Relaxed structures: BaSr3Cd4Bi4S2

Hydrostatic pressure was applied to BaSr3Cd4Bi4S2. The atoms and the lattice relaxed at each pressure.

BaSr3Cd4Bi4S2 (Amm2), unstable to distortion according to a learned potential, relaxed in PBEsol (VASP):
{"group": "Amm2", "cell": {"a": 7.16, "b": 7.162, "c": 16.994}, "sites": [["Ba", "2a", 0, 0, 0.1686], ["Bi", "2a", 0, 0, 0.3782], ["Bi", "2a", 0, 0, 0.626], ["Bi", "2b", 0.5, 0, 0.1248], ["Bi", "2b", 0.5, 0, 0.8726], ["Cd", "8f", 0.2494, 0.2498, 0.5005], ["S", "2a", 0, 0, 0.9949], ["S", "2b", 0.5, 0, 0.5008], ["Sr", "2a", 0, 0, 0.8302], ["Sr", "2b", 0.5, 0, 0.334], ["Sr", "2b", 0.5, 0, 0.6679]]}

BaSr3Cd4Bi4S2 (Amm2), unstable to distortion according to a learned potential, relaxed in optPBE-vdW (VASP):
{"group": "Amm2", "cell": {"a": 7.318, "b": 7.32, "c": 17.325}, "sites": [["Ba", "2a", 0, 0, 0.1688], ["Bi", "2a", 0, 0, 0.3764], ["Bi", "2a", 0, 0, 0.6289], ["Bi", "2b", 0.5, 0, 0.1273], ["Bi", "2b", 0.5, 0, 0.8695], ["Cd", "8f", 0.2489, 0.2493, 0.5004], ["S", "2a", 0, 0, 0.9949], ["S", "2b", 0.5, 0, 0.5006], ["Sr", "2a", 0, 0, 0.8305], ["Sr", "2b", 0.5, 0, 0.3338], ["Sr", "2b", 0.5, 0, 0.6676]]}

BaSr3Cd4Bi4S2 (Amm2), at 1.5 GPa, relaxed in r2SCAN (VASP):
{"group": "Amm2", "cell": {"a": 7.136, "b": 7.139, "c": 17.095}, "sites": [["Ba", "2a", 0, 0, 0.1699], ["Bi", "2a", 0, 0, 0.3762], ["Bi", "2a", 0, 0, 0.6281], ["Bi", "2b", 0.5, 0, 0.1268], ["Bi", "2b", 0.5, 0, 0.8699], ["Cd", "8f", 0.2488, 0.2493, 0.5007], ["S", "2a", 0, 0, 0.9947], ["S", "2b", 0.5, 0, 0.5005], ["Sr", "2a", 0, 0, 0.8295], ["Sr", "2b", 0.5, 0, 0.3328], ["Sr", "2b", 0.5, 0, 0.6685]]}

BaSr3Cd4Bi4S2 (Amm2), at 1.5 GPa, relaxed in PBEsol (VASP):
{"group": "Amm2", "cell": {"a": 7.075, "b": 7.076, "c": 16.806}, "sites": [["Ba", "2a", 0, 0, 0.1693], ["Bi", "2a", 0, 0, 0.3772], ["Bi", "2a", 0, 0, 0.6265], ["Bi", "2b", 0.5, 0, 0.126], ["Bi", "2b", 0.5, 0, 0.8719], ["Cd", "8f", 0.2496, 0.2499, 0.0007], ["S", "2a", 0, 0, 0.9945], ["S", "2b", 0.5, 0, 0.5008], ["Sr", "2a", 0, 0, 0.8291], ["Sr", "2b", 0.5, 0, 0.333], ["Sr", "2b", 0.5, 0, 0.6688]]}

BaSr3Cd4Bi4S2 (Amm2), at 1.5 GPa, relaxed in optPBE-vdW (VASP):
{"group": "Amm2", "cell": {"a": 7.216, "b": 7.219, "c": 17.12}, "sites": [["Ba", "2a", 0, 0, 0.1696], ["Bi", "2a", 0, 0, 0.3756], ["Bi", "2a", 0, 0, 0.6289], ["Bi", "2b", 0.5, 0, 0.1281], ["Bi", "2b", 0.5, 0, 0.8692], ["Cd", "8f", 0.2492, 0.2496, 0.5008], ["S", "2a", 0, 0, 0.9944], ["S", "2b", 0.5, 0, 0.5005], ["Sr", "2a", 0, 0, 0.8293], ["Sr", "2b", 0.5, 0, 0.3328], ["Sr", "2b", 0.5, 0, 0.6685]]}

BaSr3Cd4Bi4S2 (Amm2), at 3 GPa, relaxed in r2SCAN (VASP):
{"group": "Amm2", "cell": {"a": 7.065, "b": 7.067, "c": 16.921}, "sites": [["Ba", "2a", 0, 0, 0.1705], ["Bi", "2a", 0, 0, 0.3757], ["Bi", "2a", 0, 0, 0.6284], ["Bi", "2b", 0.5, 0, 0.1275], ["Bi", "2b", 0.5, 0, 0.8696], ["Cd", "8f", 0.2492, 0.2497, 0.5009], ["S", "2a", 0, 0, 0.9944], ["S", "2b", 0.5, 0, 0.5004], ["Sr", "2a", 0, 0, 0.8288], ["Sr", "2b", 0.5, 0, 0.332], ["Sr", "2b", 0.5, 0, 0.6691]]}

BaSr3Cd4Bi4S2 (Amm2), at 3 GPa, relaxed in PBEsol (VASP):
{"group": "Amm2", "cell": {"a": 7.003, "b": 7.004, "c": 16.646}, "sites": [["Ba", "2a", 0, 0, 0.1698], ["Bi", "2a", 0, 0, 0.3765], ["Bi", "2a", 0, 0, 0.6268], ["Bi", "2b", 0.5, 0, 0.1269], ["Bi", "2b", 0.5, 0, 0.8713], ["Cd", "8f", 0.2499, 0.2496, 0.001], ["S", "2a", 0, 0, 0.994], ["S", "2b", 0.5, 0, 0.5007], ["Sr", "2a", 0, 0, 0.8282], ["Sr", "2b", 0.5, 0, 0.3323], ["Sr", "2b", 0.5, 0, 0.6694]]}

BaSr3Cd4Bi4S2 (Amm2), at 3 GPa, relaxed in optPBE-vdW (VASP):
{"group": "Amm2", "cell": {"a": 7.132, "b": 7.134, "c": 16.946}, "sites": [["Ba", "2a", 0, 0, 0.1701], ["Bi", "2a", 0, 0, 0.375], ["Bi", "2a", 0, 0, 0.629], ["Bi", "2b", 0.5, 0, 0.1287], ["Bi", "2b", 0.5, 0, 0.8689], ["Cd", "8f", 0.2495, 0.25, 0.0011], ["S", "2a", 0, 0, 0.994], ["S", "2b", 0.5, 0, 0.5004], ["Sr", "2a", 0, 0, 0.8283], ["Sr", "2b", 0.5, 0, 0.3321], ["Sr", "2b", 0.5, 0, 0.6692]]}

BaSr3Cd4Bi4S2 (Amm2), at 6 GPa, relaxed in r2SCAN (VASP):
{"group": "Amm2", "cell": {"a": 6.947, "b": 6.948, "c": 16.637}, "sites": [["Ba", "2a", 0, 0, 0.1712], ["Bi", "2a", 0, 0, 0.375], ["Bi", "2a", 0, 0, 0.6286], ["Bi", "2b", 0.5, 0, 0.1285], ["Bi", "2b", 0.5, 0, 0.869], ["Cd", "8f", 0.2497, 0.2497, 0.0013], ["S", "2a", 0, 0, 0.9938], ["S", "2b", 0.5, 0, 0.5003], ["Sr", "2a", 0, 0, 0.8274], ["Sr", "2b", 0.5, 0, 0.3311], ["Sr", "2b", 0.5, 0, 0.67]]}

BaSr3Cd4Bi4S2 (Amm2), at 6 GPa, relaxed in PBEsol (VASP):
{"group": "Amm2", "cell": {"a": 6.886, "b": 6.886, "c": 16.378}, "sites": [["Ba", "2a", 0, 0, 0.8296], ["Bi", "2a", 0, 0, 0.3728], ["Bi", "2a", 0, 0, 0.6243], ["Bi", "2b", 0.5, 0, 0.1296], ["Bi", "2b", 0.5, 0, 0.8718], ["Cd", "8f", 0.2504, 0.2489, 0.9986], ["S", "2a", 0, 0, 0.0067], ["S", "2b", 0.5, 0, 0.4994], ["Sr", "2a", 0, 0, 0.1731], ["Sr", "2b", 0.5, 0, 0.3298], ["Sr", "2b", 0.5, 0, 0.6686]]}

BaSr3Cd4Bi4S2 (Amm2), at 6 GPa, relaxed in optPBE-vdW (VASP):
{"group": "Amm2", "cell": {"a": 6.998, "b": 6.999, "c": 16.656}, "sites": [["Ba", "2a", 0, 0, 0.1708], ["Bi", "2a", 0, 0, 0.3742], ["Bi", "2a", 0, 0, 0.6291], ["Bi", "2b", 0.5, 0, 0.1297], ["Bi", "2b", 0.5, 0, 0.8684], ["Cd", "8f", 0.25, 0.2494, 0.0016], ["S", "2a", 0, 0, 0.9932], ["S", "2b", 0.5, 0, 0.5002], ["Sr", "2a", 0, 0, 0.8269], ["Sr", "2b", 0.5, 0, 0.3311], ["Sr", "2b", 0.5, 0, 0.6701]]}
